Trigonal Ge3SnI8 from first principles

This crystal was derived from Pb3SnI8 (P3m1; itself made from PbI2 by substitution) by replacing Pb by Ge.

The geometry is from rev-vdW-DF2 (VASP, 520 eV cutoff) under symmetry constraints. Single-point runs followed with the hybrid HSE06@PBE (GPAW) and r2SCAN (VASP).

Computing times, on virtual CPUs of a shared server
Method | k-points | One run
rev-vdW-DF2 (VASP) | 8×8×1 | not given
r2SCAN (VASP) | 8×8×1 | not given
HSE06@PBE (GPAW) | 5×5×1 | 2 min on 4 CPUs
One run is the wall time to compute the 12-atom cell from scratch, at fixed geometry with those k-points, plus any analysis of its bands, orbitals and charges, which differs between methods.

Spin-orbit coupling is left out of the properties listed below, though the crystal holds I. The formation energy's elemental references include the I2 molecule. In rev-vdW-DF2, the valence edge lies off the points of symmetry and was only roughly located, which at times puts the hole mass 10% or more off.

data_Ge3SnI8
_symmetry_space_group_name_H-M 'P3m1'
_symmetry_Int_Tables_number 156
_cell_length_a 4.29
_cell_length_b 4.29
_cell_length_c 27.75
_cell_angle_alpha 90
_cell_angle_beta 90
_cell_angle_gamma 120
loop_
_atom_site_label
_atom_site_fract_x
_atom_site_fract_y
_atom_site_fract_z
Sn1 0.3333 0.6667 0.7502
I1 0.3333 0.6667 0.1873
I2 0 0 0.8217
I3 0 0 0.0666
I4 0.6667 0.3333 0.941
I5 0.6667 0.3333 0.6786
I6 0 0 0.313
I7 0.3333 0.6667 0.433
I8 0 0 0.5587
Ge1 0.3333 0.6667 0.0038
Ge2 0.6667 0.3333 0.2501
Ge3 0.6667 0.3333 0.4959

Sn has 6 I at 3.17 Å; Ge has 6 I at 3.03 Å.

Property | rev-vdW-DF2 | HSE06@PBE | r2SCAN
Band gap (eV) | 1.59 | 2.21 | 1.86
Formation energy (eV/atom) | −0.687 | n/a | n/a
Volume per atom (Å³) | 36.86 | n/a | n/a
Harmonic-mean electron mass (m_e) | 0.299 | n/a | 0.332
Harmonic-mean hole mass (m_e) | 4.15 | n/a | 3.29

In rev-vdW-DF2 the gap is nearly direct; the valence edge is mainly I p and Sn s; the conduction edge is mainly Ge p and I s. In Quantum ESPRESSO, rev-vdW-DF2 gives a harmonic-mean hole mass of 3.31 m_e.